Monoclinic Y2AuZn from first principles

The starting structure is a calculated one from the Alexandria database (agm003191449).

We optimised the atoms and lattice with plane-wave r2SCAN, keeping the symmetry. For comparison we relaxed it with the hybrid HSE06.

Computing times, on virtual CPUs of a shared AMD EPYC server
Method | k-points | One run
r2SCAN | 11×9×8 | 97 s on 1 CPU
r2SCAN+SOC | 11×9×8 | 2.3 min on 2 CPUs
HSE06 | 9×7×7 | 93 s on 4 CPUs
One run is the wall time to compute the 4-atom cell from scratch, at fixed geometry with those k-points, plus any analysis of its bands, orbitals and charges, which differs between methods.

The plasma energy is the unscreened one, from the bands' slopes on the Fermi surface, which was sampled on a fine grid of its own, and not on the k-mesh. It is not the plasmon's energy, which is shifted by transitions between bands. Among metals that have been measured, Drude fits to optical data mostly come within 10% of such values for simple and noble metals. They are up to about 40% lower for transition metals and their compounds, and lower still for strongly correlated ones. The mean over directions is a root mean square. Spin-orbit coupling can matter with Au: in tests on metals with 5d elements, it lowered the plasma energy by 5% typically and 17% at most. The product ρλ of resistivity and mean free path follows from the Fermi surface alone, which was sampled on a fine grid of its own, and not on the k-mesh. It assumes one mean free path λ for all electrons, and gives neither ρ nor λ by itself. The smaller it is, the less resistivity a thin film's or wire's surfaces add. As a guide to real films it is rough: among metals that have been measured, fits to resistivity against thickness match it for some, and are larger for most, at times tenfold. The mean over directions is a harmonic one. Spin-orbit coupling can matter with Au: in tests on W and Pt, it raised ρλ by 10 to 25%. HSE06 tends to make a metal's bands too wide and its moments too large, so a GGA is often nearer to measurement.

Method | Formation energy (eV/atom) | Volume per atom (Å³) | Drude plasma energy (mean over directions), in eV | Resistivity times mean free path, ρλ (mean over directions), in 10⁻¹⁶ Ω m²
r2SCAN | −0.673 | 23.49 | 3.25 | 18.9
HSE06 | −0.643 | 23.71 | n/a | n/a

It has no band gap in r2SCAN. It has none in HSE06 either.

The machine-learned potential MACE-MPA-0 relaxes the crystal into a higher symmetry, or very nearly so.

data_Y2AuZn
_symmetry_space_group_name_H-M 'Pm'
_symmetry_Int_Tables_number 6
_cell_length_a 3.745
_cell_length_b 4.589
_cell_length_c 5.614
_cell_angle_alpha 90
_cell_angle_beta 103.09
_cell_angle_gamma 90
loop_
_atom_site_label
_atom_site_fract_x
_atom_site_fract_y
_atom_site_fract_z
Zn1 0.5477 0.5 0.1176
Y1 0.9954 0 0.0003
Y2 0.2286 0.5 0.5621
Au1 0.6767 0 0.4353